LaBi2Sc3O9 (Cm)

This crystal was derived from LaY2Lu3O9 (Cm; itself made from Y2O3 by substitution) by replacing Lu by Sc, then replacing Y by Bi.

We optimised the atoms and lattice with plane-wave r2SCAN in VASP, keeping the symmetry. We then ran G0W0@r2SCAN (VASP) on the result. For comparison we relaxed it with PBEsol (VASP).

Computing times, on virtual CPUs of a shared AMD EPYC server
Method | k-points | One run
r2SCAN (VASP) | 7×7×3 | 7.5 min on 2 CPUs
PBEsol (VASP) | 7×7×3 | 4.9 min on 2 CPUs
mBJ (VASP) | 7×7×3 | 12 min on 2 CPUs
TASK (VASP) | 7×7×3 | 33 min on 2 CPUs
DD-r2SCANH (VASP) | 4×4×2 | 21 min on 16 CPUs
HSE06 (VASP) | 4×4×2 | 21 min on 16 CPUs
G0W0@r2SCAN (VASP) | 4×4×2 | 20 min on 16 CPUs
One run is the wall time to compute the 15-atom cell from scratch, at fixed geometry with those k-points, plus any analysis of its bands, orbitals and charges, which differs between methods. One run of DD-r2SCANH (VASP) leaves out the run for its permittivity.

The G0W0@r2SCAN gap is rough, as its basis and k-mesh aren't fully converged. Spin-orbit coupling is left out of the properties listed below, though the crystal holds Bi.

data_LaBi2Sc3O9
_symmetry_space_group_name_H-M 'Cm'
_symmetry_Int_Tables_number 8
_cell_length_a 14.023
_cell_length_b 3.413
_cell_length_c 8.748
_cell_angle_alpha 90
_cell_angle_beta 99.66
_cell_angle_gamma 90
loop_
_atom_site_label
_atom_site_fract_x
_atom_site_fract_y
_atom_site_fract_z
O1 0.8825 0 0.7221
O2 0.1596 0 0.9758
O3 0.2028 0 0.5832
O4 0.5601 0 0.6952
O5 0.4922 0 0.3754
O6 0.4907 0 0.9909
O7 0.8093 0 0.0318
O8 0.8041 0 0.341
O9 0.1358 0 0.266
Bi1 0.3578 0 0.5054
Bi2 0.2964 0 0.8602
La1 0.9647 0 0.1872
Sc1 0.6276 0 0.5037
Sc2 0.6858 0 0.1406
Sc3 0.0307 0 0.8215

Property | Method and value
Band gap (eV) | r2SCAN gives 2.65, G0W0@r2SCAN gives 3.20, PBEsol gives 2.28
Formation energy (eV/atom) | r2SCAN gives −2.853, PBEsol gives −2.711
Volume per atom (Å³) | r2SCAN gives 13.76, PBEsol gives 13.49
Harmonic-mean electron mass (m_e) | r2SCAN gives 0.999, PBEsol gives 0.921

In r2SCAN the gap is indirect; the valence edge is mainly O p and Bi s; the conduction edge is mainly Bi p and Sc d.

At 0 K, the machine-learned potential SevenNet-0+D3(BJ) finds it unstable against strain.